Crystal record: Sc8AsP3Te4 (R-3m)

Sc8AsP3Te4 was built from Sc2AsSe (R-3m) by replacing 75% of the As by P in an ordered pattern, then replacing Se by Te.

Method
Our DFT code relaxed the cell in r2SCAN, with our DFT code's soft PAW datasets, plane waves to 500 eV, Gaussian smearing of 0.1 eV. A copy was also relaxed with the hybrid HSE06 (our DFT code), PBEsol (our DFT code) and the machine-learned potential PET-OMAD-S.

Computing times, on virtual CPUs of a shared AMD EPYC server
Method | k-points | One run
r2SCAN (our DFT code) | 6×6×6 | 2 min on 1 CPU
r2SCAN (VASP) | 6×6×6 | not given
PBEsol (our DFT code) | 6×6×6 | 80 s on 1 CPU
MS0 (VASP) | 6×6×6 | not given
r2SCAN+SOC (our DFT code) | 6×6×6 | 1.7 min on 4 CPUs
HSE06 (our DFT code) | 6×6×6 | 92 s on 16 CPUs
HISS (our DFT code) | 6×6×6 | 49 s on 16 CPUs
PET-OMAD-S | n/a | under 1 s on 1 CPU
One run is the wall time to compute the 16-atom cell from scratch, at fixed geometry with those k-points, plus any analysis of its bands, orbitals and charges, which differs between methods.

The formation energy's elemental references include orthorhombic P. HSE06 tends to make a metal's bands too wide and its moments too large, so a GGA is often nearer to measurement. The density of states is a broadened average over interpolated bands, and can be 20% or more from the value at the Fermi level itself.

Structure
Trigonal, R-3m (No. 166, hexagonal axes), with a = 7.848 Å, c = 19.943 Å
Sc 18h (0.1698, 0.3396, 0.0695), 6c (0, 0, 0.2647)
P 9e (0, 1/2, 0)
As 3a (0, 0, 0)
Te 3b (0, 0, 1/2), 9d (0, 1/2, 1/2)

Properties
Property | r2SCAN | HSE06 | PBEsol | PET-OMAD-S
Formation energy (eV/atom) | −1.582 | −1.566 | −1.436 | −1.447
Volume per atom (Å³) | 22.16 | 21.90 | 21.33 | 21.36
Bulk modulus (GPa) | n/a | n/a | 84 | 84
Density of states within 0.4 eV of E_F (states/eV per atom) | 0.43 | 0.34 | 0.42 | n/a
Shear modulus (GPa) | n/a | n/a | 55 | 57
Debye temperature from elasticity (K) | n/a | n/a | 391 | 400
Highest phonon at Γ (cm⁻¹) | n/a | n/a | 336 | 339

It has no band gap in r2SCAN, and the states at the Fermi level are mainly Sc d. It has none in HSE06 or HISS either.

Stability
At 0 K, PBEsol finds no imaginary vibration at the zone centre.